Relaxed structures: TiMo2

Films of TiMo2 were cut with (0001), (10-10), (11-20) or (10-11) faces. Each has the bulk's composition, and bare surfaces. Indices refer to the conventional cell of the ordered crystal (P-3m1). On the cubic axes of the simpler crystal in which Ti and Mo aren't told apart, (0001) is of the type {111}, (10-10) is of the type {211}, (11-20) is of the type {110} and (10-11) is of the type {411}. The in-plane lattice was held at the bulk's, and all atoms relaxed.

TiMo2 (P-3m1), relaxed in r2SCAN:
{"group": "P-3m1", "cell": {"a": 4.406, "c": 2.803}, "sites": [["Mo", "2d", "1/3", "2/3", 0.8524], ["Ti", "1b", 0, 0, 0.5]]}

The (0001) surface of TiMo2 (P-3m1), 8.3 Å film, relaxed in r2SCAN:
9
Lattice="4.4065 0 0 -2.2032 3.8161 0 0 0 20.4487" pbc="T T F"
Mo 0 2.544 6.825
Ti 0 0 7.459
Mo 2.203 1.272 8.366
Mo 0 2.544 9.28
Ti 0 0 10.224
Mo 2.203 1.272 11.169
Mo 0 2.544 12.082
Ti 0 0 12.99
Mo 2.203 1.272 13.623

The (0001) surface of TiMo2 (P-3m1), 8.3 Å film, relaxed in PBEsol:
9
Lattice="4.3834 0 0 -2.1917 3.7961 0 0 0 20.4487" pbc="T T F"
Mo 0 2.531 6.863
Ti 0 0 7.481
Mo 2.192 1.265 8.376
Mo 0 2.531 9.307
Ti 0 0 10.224
Mo 2.192 1.265 11.142
Mo 0 2.531 12.073
Ti 0 0 12.967
Mo 2.192 1.265 13.585

The (10-10) surface of TiMo2 (P-3m1), 7.6 Å film, relaxed in r2SCAN:
6
Lattice="2.8031 0 0 0 4.4065 0 0 0 19.3269" pbc="T T F"
Mo 2.531 0 6.695
Ti 1.404 2.203 7.677
Mo 0.434 0 9.016
Mo 2.37 2.203 10.31
Ti 1.399 0 11.65
Mo 0.272 2.203 12.632

The (10-10) surface of TiMo2 (P-3m1), 7.6 Å film, relaxed in PBEsol:
6
Lattice="2.7617 0 0 0 4.3834 0 0 0 19.3269" pbc="T T F"
Mo 2.482 0 6.71
Ti 1.384 2.192 7.681
Mo 0.435 0 9.026
Mo 2.327 2.192 10.301
Ti 1.377 0 11.646
Mo 0.28 2.192 12.617

The (11-20) surface of TiMo2 (P-3m1), 8.8 Å film, relaxed in r2SCAN:
12
Lattice="2.8031 0 0 0 7.6322 0 0 0 19.5751" pbc="T T F"
Ti 1.402 3.816 6.453
Mo 0.406 1.283 6.619
Mo 2.397 6.349 6.619
Ti 1.402 0 8.685
Mo 2.384 2.544 8.663
Mo 0.419 5.088 8.663
Mo 0.419 1.272 10.912
Ti 1.402 3.816 10.89
Mo 2.384 6.36 10.912
Mo 2.397 2.533 12.957
Mo 0.406 5.1 12.957
Ti 1.402 0 13.122

The (11-20) surface of TiMo2 (P-3m1), 8.8 Å film, relaxed in PBEsol:
12
Lattice="2.7617 0 0 0 7.5923 0 0 0 19.5751" pbc="T T F"
Ti 1.381 3.796 6.467
Mo 0.411 1.271 6.629
Mo 2.35 6.322 6.629
Ti 1.381 0 8.695
Mo 2.342 2.534 8.67
Mo 0.42 5.058 8.67
Mo 0.42 1.262 10.905
Ti 1.381 3.796 10.88
Mo 2.342 6.33 10.905
Mo 2.35 2.526 12.947
Mo 0.411 5.067 12.947
Ti 1.381 0 13.109

The (10-11) surface of TiMo2 (P-3m1), 8.9 Å film, relaxed in r2SCAN:
12
Lattice="4.4065 0 0 -2.2032 4.735 0 0 0 21.1205" pbc="T T F"
Mo 0 3.608 6.757
Ti 0 0.87 7.146
Mo 2.203 2.993 7.941
Mo 2.203 0.372 8.728
Ti 0 2.45 9.41
Mo 2.203 4.557 10.125
Mo 2.203 1.998 10.996
Ti 0 4.105 11.711
Mo 0 1.448 12.392
Mo 2.203 3.562 13.179
Ti 2.203 0.95 13.974
Mo 0 2.947 14.364

The (10-11) surface of TiMo2 (P-3m1), 8.9 Å film, relaxed in PBEsol:
12
Lattice="4.3834 0 0 -2.1917 4.6944 0 0 0 21.1205" pbc="T T F"
Mo 0 3.594 6.783
Ti 0 0.896 7.172
Mo 2.192 2.98 7.966
Mo 2.192 0.379 8.742
Ti 0 2.44 9.422
Mo 2.192 4.527 10.131
Mo 2.192 1.972 10.989
Ti 0 4.059 11.699
Mo 0 1.425 12.379
Mo 2.192 3.519 13.155
Ti 2.192 0.909 13.949
Mo 0 2.905 14.337
